Relaxed structures: Ga3Al3PSb5

In Ga3Al3PSb5, every P atom was replaced by N or As. Each began in the structure of Ga3Al3PSb5, and the atoms and the lattice relaxed within its symmetry.

Ga3Al3PSb5 (P3m1), relaxed in PBE (CP2K):
{"group": "P3m1", "cell": {"a": 4.341, "c": 21.21}, "sites": [["Al", "1b", "1/3", "2/3", 0.3357], ["Al", "1b", "1/3", "2/3", 0.8218], ["Al", "1c", "2/3", "1/3", 0.1641], ["Ga", "1a", 0, 0, 0.5069], ["Ga", "1a", 0, 0, 0.9928], ["Ga", "1c", "2/3", "1/3", 0.6781], ["P", "1b", "1/3", "2/3", 0.7094], ["Sb", "1a", 0, 0, 0.3795], ["Sb", "1a", 0, 0, 0.8659], ["Sb", "1b", "1/3", "2/3", 0.2083], ["Sb", "1c", "2/3", "1/3", 0.0371], ["Sb", "1c", "2/3", "1/3", 0.5505]]}

Ga3Al3NSb5 (P3m1), unstable to distortion according to a learned potential, relaxed in PBE (CP2K):
{"group": "P3m1", "cell": {"a": 4.275, "c": 20.743}, "sites": [["Al", "1b", "1/3", "2/3", 0.3388], ["Al", "1b", "1/3", "2/3", 0.8029], ["Al", "1c", "2/3", "1/3", 0.1616], ["Ga", "1a", 0, 0, 0.5156], ["Ga", "1a", 0, 0, 0.9836], ["Ga", "1c", "2/3", "1/3", 0.6921], ["N", "1b", "1/3", "2/3", 0.7134], ["Sb", "1a", 0, 0, 0.3853], ["Sb", "1a", 0, 0, 0.8553], ["Sb", "1b", "1/3", "2/3", 0.2086], ["Sb", "1c", "2/3", "1/3", 0.0318], ["Sb", "1c", "2/3", "1/3", 0.5612]]}

Ga3Al3AsSb5 (P3m1), relaxed in PBE (CP2K):
{"group": "P3m1", "cell": {"a": 4.367, "c": 21.338}, "sites": [["Al", "1b", "1/3", "2/3", 0.335], ["Al", "1b", "1/3", "2/3", 0.8256], ["Al", "1c", "2/3", "1/3", 0.1651], ["As", "1b", "1/3", "2/3", 0.7088], ["Ga", "1a", 0, 0, 0.5045], ["Ga", "1a", 0, 0, 0.9954], ["Ga", "1c", "2/3", "1/3", 0.6743], ["Sb", "1a", 0, 0, 0.3779], ["Sb", "1a", 0, 0, 0.8689], ["Sb", "1b", "1/3", "2/3", 0.2084], ["Sb", "1c", "2/3", "1/3", 0.0388], ["Sb", "1c", "2/3", "1/3", 0.5474]]}
